Relaxed structures: CuGaO2

In CuGaO2, every Cu atom was replaced by Li, Ag, In or Hg. Each began in the structure of CuGaO2, and the atoms and the lattice relaxed within its symmetry.

CuGaO2 (P4mm), unstable to distortion according to a learned potential, relaxed in PBE+D3(BJ) (Quantum ESPRESSO) (doubtful):
{"group": "P4mm", "cell": {"a": 3.925, "c": 3.147}, "sites": [["Cu", "1a", 0, 0, 0.1088], ["Ga", "1b", 0.5, 0.5, 0.8662], ["O", "2c", 0, 0.5, 0.0125]]}

LiGaO2 (P4mm), unstable to distortion according to a learned potential, relaxed in PBE+D3(BJ) (Quantum ESPRESSO) (doubtful):
{"group": "P4mm", "cell": {"a": 3.782, "c": 3.592}, "sites": [["Ga", "1b", 0.5, 0.5, 0.9661], ["Li", "1a", 0, 0, 0.0467], ["O", "2c", 0, 0.5, 0.9936]]}

InGaO2 (P4mm), unstable to distortion according to a learned potential, relaxed in PBE+D3(BJ) (Quantum ESPRESSO) (doubtful):
{"group": "P4mm", "cell": {"a": 3.704, "c": 4.449}, "sites": [["Ga", "1b", 0.5, 0.5, 0.8045], ["In", "1a", 0, 0, 0.2518], ["O", "2c", 0, 0.5, 0.9719]]}
